Crystal record: Au3Cu4 (Imm2)

The starting structure is that of Cu (Fm-3m), with 3/7 of the Cu replaced by Au in one ordered arrangement.

Method
Structure relaxed by PBEsol in the program Quantum ESPRESSO. Relaxed separately: the machine-learned potential PET-OMAD-S.

Computing times, on virtual CPUs of a shared server
Method | k-points | One run
PBEsol (Quantum ESPRESSO) | 12×12×12 | 5.3 min on 16 CPUs
r2SCAN+rVV10 (VASP) | 12×12×12 | not given
PET-OMAD-S | n/a | under 1 s on 1 CPU
One run is the wall time to compute the 7-atom cell from scratch, at fixed geometry with those k-points, plus any analysis of its bands, orbitals and charges, which differs between methods.

The density of states is a broadened average over interpolated bands, and can be 20% or more from the value at the Fermi level itself.

Properties
Property | Method and value
Formation energy (eV/atom) | PBEsol gives −0.024, PET-OMAD-S gives −0.024
Volume per atom (Å³) | PBEsol gives 13.84, PET-OMAD-S gives 13.86
Bulk modulus (GPa) | PET-OMAD-S gives 155
Density of states at E_F (states/eV per atom) | PBEsol gives 0.27

It has no band gap in PBEsol. The force field EAM disagrees on the bulk modulus, giving 197 GPa. Local-orbital LDA in the program SIESTA has no result, as it relaxes the parent to another structure.

Stability
At 0 K, PET-OMAD-S finds no imaginary vibration in a supercell of 28 atoms.

Structure
{"space_group": "Imm2 (No. 44)", "abc_angstrom": [2.77, 3.474, 20.135], "angles": [90, 90, 90], "sites": [["Cu", "2a", 0, 0, 0.9876], ["Cu", "2a", 0, 0, 0.7203], ["Cu", "2a", 0, 0, 0.8652], ["Cu", "2a", 0, 0, 0.4261], ["Au", "2a", 0, 0, 0.5588], ["Au", "2a", 0, 0, 0.1486], ["Au", "2a", 0, 0, 0.2933]]}